Mo6Co6B (Fd-3m)

The starting structure is that of Mo6Co6C (Fd-3m), with C replaced by B.

VASP relaxed the atoms and the lattice in PBE, with PBE PAW potentials (B, Co, Mo_pv), a 520 eV cutoff, Gaussian smearing of 0.1 eV and 4×4×4 k-points along the computed cell's own vectors. The spins are collinear and spin–orbit coupling is left out, so no moment has an orbital part. An atom's moment is the part within a sphere round it, so the atoms' moments needn't add up to the cell's.

Computing times, on virtual CPUs of a shared server
Method | k-points | Work | Runs | Total CPU time
PBE (VASP) | 4×4×4 | 1 cell of 26 atoms, relaxed | 4 | 4.1 h
A total includes any relaxation, mostly from another method's geometry, and further runs for band edges, spin states, other properties or references, whose cells and meshes can differ.

The PBE formation energy is against the pure elements, each relaxed by the same method, and has no fitted corrections. In a test on known compounds, such values lay typically 0.05 eV per atom from measured enthalpies, and over 0.18 in one case of ten. It doesn't show whether the crystal is stable against other compounds.

Net spin moment of the 26-atom cell: PBE gives 2.68 μB
Formation energy: PBE gives −0.063 eV/atom
Volume: PBE gives 12.42 Å³ per atom

In PBE the state given has parallel spins, and no gap or one of under 0.1 eV. Its spins started with sizes of 2.5 μB on Co. The crystal was first relaxed from a start with parallel spins, and two other patterns of signs were then tried at that geometry. Both ended with much the same moments as the first. An order that wasn't tried may lie lower. The relaxation kept the symmetry of the atoms and their starting spins. Any distortions of under 0.02 Å were then averaged out.

The crystal is cubic, Fd-3m (No. 227, origin choice 1), with a = 10.889 Å. These and the sites are of the conventional cell, and the computed one has 26 atoms.

Element | Site | Position | Spin moment in PBE (μB)
B | 8a | 0, 0, 0 | 0.00
Co | 32e | 0.0826, 0.0826, 0.4174 | 0.21
Co | 16d | 0.1250, 0.1250, 0.6250 | 0.22
Mo | 48f | 0, 0, 0.2022 | 0.01